Relaxed structures: FePSe

Films of FePSe with (001) faces were cut to different thicknesses. Each has the bulk's composition, and bare surfaces. The in-plane lattice was held at the bulk's, and all atoms relaxed.

FePSe (P21/c), relaxed in r2SCAN+rVV10:
{"group": "P2_1/c", "cell": {"a": 5.694, "b": 5.67, "c": 5.753, "beta": 112.4}, "sites": [["Fe", "4e", 0.2353, 0.5077, 0.7126], ["P", "4e", 0.3577, 0.6333, 0.1198], ["Se", "4e", 0.1619, 0.1275, 0.8159]]}

The (001) surface of FePSe (P21/c), 5.3 Å film, relaxed in r2SCAN:
12
Lattice="5.7113 0 0 0 5.6849 0 0 0 17.0422" pbc="T T F"
Se 4.551 5.034 6.7
P 1.813 3.723 6.928
Se 0.152 2.138 7.402
Fe 0.968 5.599 7.435
Fe 3.697 2.939 7.459
P 2.97 0.855 7.642
P 0.497 4.83 9.4
Fe 2.499 0.086 9.607
Fe 5.482 2.746 9.583
Se 3.315 3.547 9.64
P 1.654 1.962 10.114
Se 4.628 0.65 10.342

The (001) surface of FePSe (P21/c), 5.3 Å film, relaxed in PBEsol:
12
Lattice="5.6608 0 0 0 5.6306 0 0 0 17.0422" pbc="T T F"
Se 4.518 4.988 6.73
P 1.804 3.737 7.012
Se 0.121 2.113 7.349
Fe 3.67 2.946 7.504
Fe 0.943 5.574 7.455
P 2.932 0.895 7.633
P 0.505 4.735 9.409
Fe 5.427 2.684 9.538
Fe 2.494 0.057 9.587
Se 3.316 3.518 9.694
P 1.633 1.894 10.03
Se 4.579 0.643 10.313

The (001) surface of FePSe (P21/c), 7.9 Å film, relaxed in r2SCAN:
18
Lattice="5.7113 0 0 0 5.6849 0 0 0 19.6813" pbc="T T F"
Se 4.539 4.971 6.642
P 1.735 3.665 6.939
Fe 3.644 2.861 7.238
Se 0.122 2.091 7.482
Fe 0.946 5.56 7.453
P 2.948 0.79 7.583
Se 3.391 3.553 9.371
P 0.54 4.863 9.414
Fe 2.524 0.062 9.655
Fe 5.533 2.904 10.026
Se 4.665 0.71 10.311
P 1.805 2.021 10.267
P 5.109 3.632 12.098
Fe 1.399 2.717 12.229
Se 2.223 4.933 12.199
Fe 4.413 0.019 12.444
P 0.611 0.823 12.742
Se 3.518 2.129 13.039

The (001) surface of FePSe (P21/c), 7.9 Å film, relaxed in PBEsol:
18
Lattice="5.6608 0 0 0 5.6306 0 0 0 19.6813" pbc="T T F"
Se 4.634 4.915 6.738
P 1.889 3.652 6.958
Fe 3.778 2.839 7.372
Se 0.264 2.062 7.512
Fe 1.072 5.524 7.489
P 3.045 0.8 7.659
Se 3.342 3.53 9.432
P 0.562 4.785 9.4
Fe 2.528 0.038 9.735
Fe 5.457 2.853 9.946
Se 4.644 0.715 10.249
P 1.762 1.969 10.281
P 4.94 3.616 12.023
Fe 1.252 2.709 12.192
Se 2.061 4.877 12.169
Fe 4.207 0.024 12.309
P 0.435 0.836 12.723
Se 3.352 2.099 12.944

The (001) surface of FePSe (P21/c), 10.6 Å film, relaxed in r2SCAN:
24
Lattice="5.7113 0 0 0 5.6849 0 0 0 22.3204" pbc="T T F"
Se 4.482 5.036 6.685
P 1.739 3.686 6.877
Fe 3.636 2.909 7.392
Fe 0.914 5.618 7.39
Se 0.104 2.141 7.468
P 2.903 0.839 7.663
P 0.388 4.887 9.325
Se 3.156 3.592 9.441
Fe 2.35 0.074 9.696
Fe 5.316 2.9 9.717
Se 4.573 0.7 10.3
P 1.587 2.104 10.418
P 5.348 3.58 11.902
Se 2.362 4.985 12.02
Fe 1.619 2.784 12.603
Fe 4.585 5.611 12.624
Se 3.779 2.093 12.88
P 0.835 0.798 12.996
P 4.032 4.846 14.657
Fe 0.309 0.067 14.93
Fe 3.298 2.776 14.928
Se 1.119 3.543 14.852
P 5.196 1.998 15.443
Se 2.453 0.649 15.635

The (001) surface of FePSe (P21/c), 10.6 Å film, relaxed in PBEsol:
24
Lattice="5.6608 0 0 0 5.6306 0 0 0 22.3204" pbc="T T F"
Se 4.491 4.964 6.764
P 1.769 3.677 6.945
Fe 3.656 2.884 7.441
Fe 0.937 5.569 7.429
Se 0.133 2.105 7.519
P 2.901 0.857 7.699
P 0.395 4.816 9.34
Se 3.134 3.568 9.471
Fe 2.334 0.076 9.724
Fe 5.265 2.856 9.728
Se 4.524 0.697 10.313
P 1.565 2.06 10.439
P 5.309 3.57 11.881
Se 2.349 4.933 12.007
Fe 1.608 2.775 12.592
Fe 4.539 5.554 12.597
Se 3.739 2.062 12.849
P 0.818 0.815 12.98
P 3.973 4.774 14.622
Se 1.079 3.525 14.801
Fe 0.275 0.062 14.891
Fe 3.218 2.746 14.879
P 5.104 1.954 15.375
Se 2.383 0.666 15.556

The (001) surface of FePSe (P21/c), 10.6 Å film, relaxed in r2SCAN+rVV10:
24
Lattice="5.6951 0 0 0 5.6689 0 0 0 22.3204" pbc="T T F"
Se 4.477 5.019 6.697
P 1.742 3.675 6.883
Fe 3.637 2.899 7.404
Fe 0.918 5.603 7.399
Se 0.113 2.132 7.483
P 2.903 0.836 7.673
P 0.388 4.872 9.329
Se 3.147 3.582 9.447
Fe 2.345 0.073 9.703
Fe 5.3 2.89 9.719
Se 4.56 0.699 10.303
P 1.583 2.095 10.422
P 5.332 3.573 11.899
Se 2.355 4.97 12.017
Fe 1.615 2.779 12.601
Fe 4.57 5.596 12.617
Se 3.768 2.087 12.874
P 0.832 0.797 12.991
P 4.012 4.833 14.647
Se 1.107 3.537 14.837
Fe 0.302 0.066 14.922
Fe 3.278 2.77 14.916
P 5.173 1.994 15.438
Se 2.438 0.65 15.623
